Relaxed structures: Ba2RuCoO6

In Ba2RuCoO6, every Ru atom was replaced by Fe or Os. Each began in the structure of Ba2RuCoO6, and the atoms and the lattice relaxed within its symmetry.

Ba2RuCoO6 (Fm-3m), spin-polarized, relaxed in r2SCAN (VASP) (doubtful):
{"group": "Fm-3m", "cell": {"a": 7.992}, "sites": [["Ba", "8c", 0.25, 0.25, 0.25], ["Co", "4a", 0, 0, 0], ["O", "24e", 0, 0, 0.2522], ["Ru", "4b", 0, 0, 0.5]]}

Ba2RuCoO6 (Fm-3m), spin-polarized, relaxed in TM (VASP):
{"group": "Fm-3m", "cell": {"a": 7.991}, "sites": [["Ba", "8c", 0.25, 0.25, 0.25], ["Co", "4a", 0, 0, 0], ["O", "24e", 0, 0, 0.2527], ["Ru", "4b", 0, 0, 0.5]]}

Ba2FeCoO6 (Fm-3m), spin-polarized, unstable to distortion according to a learned potential, relaxed in PBEsol (VASP):
{"group": "Fm-3m", "cell": {"a": 7.764}, "sites": [["Ba", "8c", 0.25, 0.25, 0.25], ["Co", "4a", 0, 0, 0], ["Fe", "4b", 0, 0, 0.5], ["O", "24e", 0, 0, 0.2525]]}

Ba2OsCoO6 (Fm-3m), spin-polarized, not the ground state, relaxed in TM (VASP):
{"group": "Fm-3m", "cell": {"a": 8.029}, "sites": [["Ba", "8c", 0.25, 0.25, 0.25], ["Co", "4a", 0, 0, 0], ["O", "24e", 0, 0, 0.257], ["Os", "4b", 0, 0, 0.5]]}
